Relaxed structures: CaMgPO4F

One point defect at a time was put into CaMgPO4F: F vacancy; Ca-on-Mg antisite; Ca vacancy. The perfect cell has 32 atoms. Its lattice was held, and the atoms relaxed.

CaMgPO4F (C2/c), relaxed in r2SCAN:
{"group": "C2/c", "cell": {"a": 6.516, "b": 8.733, "c": 6.917, "beta": 112.48}, "sites": [["Ca", "4e", 0, 0.337, 0.75], ["F", "4e", 0, 0.0839, 0.75], ["Mg", "4a", 0, 0, 0], ["O", "8f", 0.1084, 0.2197, 0.1312], ["O", "8f", 0.1707, 0.4279, 0.4098], ["P", "4e", 0, 0.321, 0.25]]}

CaMgPO4F (C2/c), relaxed in PBEsol:
{"group": "C2/c", "cell": {"a": 6.515, "b": 8.725, "c": 6.93, "beta": 112.46}, "sites": [["Ca", "4e", 0, 0.3377, 0.75], ["F", "4e", 0, 0.0856, 0.75], ["Mg", "4a", 0, 0, 0], ["O", "8f", 0.1098, 0.2194, 0.1314], ["O", "8f", 0.1705, 0.429, 0.4106], ["P", "4e", 0, 0.3212, 0.25]]}

A neutral F vacancy in CaMgPO4F (C2/c), 32-atom cell, spin-polarized, relaxed in r2SCAN:
31
Lattice="-6.5164 0 -0.0004 0.613 -4.3667 6.392 0.613 4.3667 6.392" pbc="T T T"
F -0.645 -0.698 1.542
O -3.22 -0.621 2.626
Mg -1.313 -0.005 3.173
O -5.919 0.601 3.762
O -0.978 -1.928 4.006
O -4.221 2.421 4.043
P -1.984 -2.805 4.794
Ca -5.242 -1.473 4.794
F -1.984 0.717 4.794
P -5.242 1.53 4.794
Ca -1.984 2.936 4.794
O 0.253 2.421 5.544
O -2.99 -1.928 5.582
O -1.245 -3.739 5.777
O -4.565 0.601 5.825
Mg -2.655 -0.005 6.415
O -0.748 -0.621 6.961
O -3.981 3.743 6.973
O -5.541 -2.425 7.2
O -2.29 1.915 7.246
Ca -0.02 1.447 7.938
Ca -3.335 -2.92 8.042
P -0.055 -1.556 7.976
F -3.323 -0.698 8.046
P -3.3 2.811 8.004
O -1.064 -2.452 8.734
O -4.33 1.942 8.779
O 0.626 -0.624 9.007
Mg -4.022 0.018 9.679
O -2.11 0.628 10.203
Mg -5.236 0.018 12.693

A neutral F vacancy in CaMgPO4F (C2/c), 32-atom cell, spin-polarized, relaxed in PBEsol:
31
Lattice="-6.5152 0 0.0009 0.6116 -4.3625 6.4042 0.6116 4.3625 6.4042" pbc="T T T"
F -0.645 -0.713 1.546
O -3.222 -0.61 2.64
Mg -1.313 -0.004 3.18
O -5.917 0.593 3.766
O -0.967 -1.924 4.017
O -4.213 2.422 4.051
P -1.985 -2.805 4.804
Ca -5.242 -1.46 4.804
F -1.985 0.733 4.804
P -5.242 1.529 4.804
Ca -1.985 2.941 4.804
O -3.002 -1.924 5.59
O 0.244 2.422 5.556
O -1.249 -3.745 5.794
O -4.567 0.593 5.842
Mg -2.656 -0.004 6.427
O -0.747 -0.61 6.967
O -3.978 3.748 6.985
O -5.532 -2.423 7.209
O -2.283 1.909 7.266
P -0.057 -1.553 7.987
Ca -0.022 1.44 7.954
P -3.301 2.81 8.024
Ca -3.336 -2.922 8.057
F -3.324 -0.713 8.061
O -1.074 -2.454 8.745
O -4.34 1.939 8.803
O 0.621 -0.614 9.026
Mg -4.024 0.017 9.696
O -2.108 0.617 10.217
Mg -5.237 0.017 12.72

A neutral Ca-on-Mg antisite in CaMgPO4F (C2/c), 32-atom cell, relaxed in r2SCAN:
{"group": "P-1", "cell": {"a": 6.516, "b": 7.765, "c": 7.765, "alpha": 68.43, "beta": 85.47, "gamma": 85.47}, "sites": [["Ca", "1g", 0, 0.5, 0.5], ["Ca", "2i", 0.1056, 0.7295, 0.0407], ["Ca", "2i", 0.4034, 0.7739, 0.4537], ["F", "2i", 0.1179, 0.4608, 0.2594], ["F", "2i", 0.3874, 0.0385, 0.2133], ["Mg", "1d", 0.5, 0, 0], ["Mg", "2i", 0.2523, 0.2473, 0.2435], ["O", "2i", 0.0364, 0.8602, 0.7291], ["O", "2i", 0.062, 0.8009, 0.3385], ["O", "2i", 0.2106, 0.0369, 0.8789], ["O", "2i", 0.218, 0.3924, 0.9602], ["O", "2i", 0.2806, 0.1014, 0.5321], ["O", "2i", 0.3154, 0.4545, 0.6177], ["O", "2i", 0.4392, 0.7202, 0.1444], ["O", "2i", 0.4726, 0.6296, 0.7746], ["P", "2i", 0.1179, 0.0509, 0.6958], ["P", "2i", 0.391, 0.4389, 0.8075]]}

A neutral Ca-on-Mg antisite in CaMgPO4F (C2/c), 32-atom cell, relaxed in PBEsol:
{"group": "P-1", "cell": {"a": 6.515, "b": 7.773, "c": 7.773, "alpha": 68.28, "beta": 85.49, "gamma": 85.49}, "sites": [["Ca", "1g", 0, 0.5, 0.5], ["Ca", "2i", 0.0976, 0.7358, 0.0452], ["Ca", "2i", 0.407, 0.7709, 0.4524], ["F", "2i", 0.1148, 0.4634, 0.2573], ["F", "2i", 0.3902, 0.0377, 0.2156], ["Mg", "1d", 0.5, 0, 0], ["Mg", "2i", 0.2521, 0.2483, 0.2434], ["O", "2i", 0.0361, 0.8589, 0.7323], ["O", "2i", 0.0649, 0.7999, 0.3408], ["O", "2i", 0.2073, 0.0402, 0.88], ["O", "2i", 0.2197, 0.3892, 0.9605], ["O", "2i", 0.2805, 0.1024, 0.5319], ["O", "2i", 0.3161, 0.4521, 0.6165], ["O", "2i", 0.435, 0.7214, 0.1451], ["O", "2i", 0.4739, 0.6297, 0.7714], ["P", "2i", 0.1167, 0.0515, 0.6955], ["P", "2i", 0.3928, 0.4375, 0.8069]]}

A neutral Ca vacancy in CaMgPO4F (C2/c), 32-atom cell, spin-polarized, relaxed in r2SCAN:
31
Lattice="-6.5164 0 -0.0004 0.613 -4.3667 6.392 0.613 4.3667 6.392" pbc="T T T"
F -0.605 -0.696 1.538
O -3.176 -0.678 2.512
Mg -1.28 -0.073 3.188
O -5.879 0.652 3.752
O -1.114 -2.006 3.853
O -4.225 2.466 4.048
P -1.984 -2.843 4.794
F -1.984 0.63 4.794
P -5.242 1.593 4.794
Ca -1.984 2.879 4.794
O 0.257 2.466 5.54
O -1.174 -3.781 5.706
O -2.854 -2.006 5.734
O -4.605 0.652 5.835
Mg -5.803 -4.222 6.372
Mg -2.687 -0.073 6.4
O -3.909 3.792 6.865
O -0.792 -0.678 7.076
O -2.248 1.916 7.098
O -5.552 -2.497 7.492
Ca -0.019 1.452 7.887
P -3.27 2.8 7.869
F -3.363 -0.696 8.05
Ca -3.335 -2.915 8.092
P -0.084 -1.567 8.11
O -4.319 1.87 8.487
O -1.107 -2.451 8.881
O 0.554 -0.575 9.114
Mg -4.068 0.144 9.608
O -2.181 0.586 10.273
F -4.629 0.909 11.186

A neutral Ca vacancy in CaMgPO4F (C2/c), 32-atom cell, spin-polarized, relaxed in PBEsol:
31
Lattice="-6.5152 0 0.0009 0.6116 -4.3625 6.4042 0.6116 4.3625 6.4042" pbc="T T T"
F -0.593 -0.712 1.538
O -3.165 -0.669 2.524
Mg -1.237 -0.07 3.205
O -5.868 0.68 3.718
O -1.116 -2.011 3.849
O -4.211 2.477 4.07
P -1.985 -2.848 4.804
F -1.985 0.634 4.804
P -5.242 1.58 4.804
Ca -1.985 2.874 4.804
O 0.242 2.477 5.537
O -1.169 -3.797 5.713
O -2.853 -2.011 5.758
O -4.616 0.68 5.89
Mg -5.805 -4.235 6.369
Mg -2.732 -0.07 6.402
O -3.898 3.799 6.884
O -0.804 -0.669 7.083
O -2.223 1.914 7.112
O -5.568 -2.499 7.501
Ca 0.013 1.447 7.85
P -3.251 2.797 7.882
P -0.106 -1.566 8.129
F -3.376 -0.712 8.069
Ca -3.37 -2.916 8.161
O -4.305 1.863 8.511
O -1.135 -2.449 8.9
O 0.541 -0.563 9.127
Mg -4.067 0.128 9.643
O -2.188 0.566 10.298
F -4.631 0.935 11.208
